Relaxed structures: Cd2ZnTe3

In Cd2ZnTe3, one Cd atom in 8 (site 1 of 2) was replaced by Ga or Hg. All runs used one cell of 24 atoms, in which the atoms and the lattice relaxed.

Ga substituting for Cd (site 1 of 2) in Cd2ZnTe3 (P3m1), 1 in 8, relaxed in PBEsol (GPAW):
{"group": "P3m1", "cell": {"a": 8.956, "c": 10.973}, "sites": [["Cd", "1b", "1/3", "2/3", 0.6549], ["Cd", "3d", 0.3312, 0.1656, 0.6589], ["Cd", "3d", 0.5013, 0.0026, 0.0026], ["Ga", "1a", 0, 0, 0.0102], ["Te", "1a", 0, 0, 0.7602], ["Te", "1b", "1/3", "2/3", 0.4003], ["Te", "1c", "2/3", "1/3", 0.0985], ["Te", "3d", 0.0006, 0.5003, 0.7494], ["Te", "3d", 0.1652, 0.3304, 0.0943], ["Te", "3d", 0.3323, 0.1661, 0.4042], ["Zn", "1c", "2/3", "1/3", 0.3392], ["Zn", "3d", 0.1661, 0.3323, 0.3362]]}

Hg substituting for Cd (site 1 of 2) in Cd2ZnTe3 (P3m1), 1 in 8, relaxed in PBEsol (GPAW):
{"group": "P3m1", "cell": {"a": 8.955, "c": 11.01}, "sites": [["Cd", "1b", "1/3", "2/3", 0.6589], ["Cd", "3d", 0.3337, 0.1669, 0.6584], ["Cd", "3d", 0.5002, 0.0004, 0.0042], ["Hg", "1a", 0, 0, 0.0043], ["Te", "1a", 0, 0, 0.7499], ["Te", "1b", "1/3", "2/3", 0.405], ["Te", "1c", "2/3", "1/3", 0.0963], ["Te", "3d", 0.1676, 0.3352, 0.0969], ["Te", "3d", 0.3334, 0.1667, 0.4044], ["Te", "3d", 0.5, 0.0001, 0.7512], ["Zn", "1c", "2/3", "1/3", 0.3347], ["Zn", "3d", 0.1667, 0.3334, 0.3351]]}
